Relaxed structures: LuGa3

In LuGa3, every Lu atom was replaced by Li or Mg. Each began in the structure of LuGa3, and the atoms and the lattice relaxed within its symmetry.

LuGa3 (Pm-3m), relaxed in BLYP (SIESTA):
{"group": "Pm-3m", "cell": {"a": 4.326}, "sites": [["Ga", "3c", 0, 0.5, 0.5], ["Lu", "1a", 0, 0, 0]]}

LiGa3 (Pm-3m), relaxed in rev-vdW-DF2 (VASP):
{"group": "Pm-3m", "cell": {"a": 4.05}, "sites": [["Ga", "3c", 0, 0.5, 0.5], ["Li", "1a", 0, 0, 0]]}

LiGa3 (Pm-3m), relaxed in BLYP (SIESTA):
{"group": "Pm-3m", "cell": {"a": 4.247}, "sites": [["Ga", "3c", 0, 0.5, 0.5], ["Li", "1a", 0, 0, 0]]}

MgGa3 (Pm-3m), relaxed in PBEsol (GPAW):
{"group": "Pm-3m", "cell": {"a": 4.156}, "sites": [["Ga", "3c", 0, 0.5, 0.5], ["Mg", "1a", 0, 0, 0]]}

MgGa3 (Pm-3m), relaxed in rev-vdW-DF2 (VASP):
{"group": "Pm-3m", "cell": {"a": 4.193}, "sites": [["Ga", "3c", 0, 0.5, 0.5], ["Mg", "1a", 0, 0, 0]]}

MgGa3 (Pm-3m), relaxed in BLYP (SIESTA):
{"group": "Pm-3m", "cell": {"a": 4.367}, "sites": [["Ga", "3c", 0, 0.5, 0.5], ["Mg", "1a", 0, 0, 0]]}

MgGa3 (Pm-3m), held on the lattice of LuGa3, relaxed in PBEsol (GPAW):
{"group": "Pm-3m", "cell": {"a": 4.144}, "sites": [["Ga", "3c", 0, 0.5, 0.5], ["Mg", "1a", 0, 0, 0]]}

MgGa3 (Pm-3m), held on the lattice of LuGa3, relaxed in rev-vdW-DF2 (VASP):
{"group": "Pm-3m", "cell": {"a": 4.181}, "sites": [["Ga", "3c", 0, 0.5, 0.5], ["Mg", "1a", 0, 0, 0]]}

MgGa3 (Pm-3m), held on the lattice of LuGa3, relaxed in r2SCAN (VASP):
{"group": "Pm-3m", "cell": {"a": 4.173}, "sites": [["Ga", "3c", 0, 0.5, 0.5], ["Mg", "1a", 0, 0, 0]]}

MgGa3 (Pm-3m), held on the lattice of LuGa3, relaxed in BLYP (SIESTA):
{"group": "Pm-3m", "cell": {"a": 4.326}, "sites": [["Ga", "3c", 0, 0.5, 0.5], ["Mg", "1a", 0, 0, 0]]}
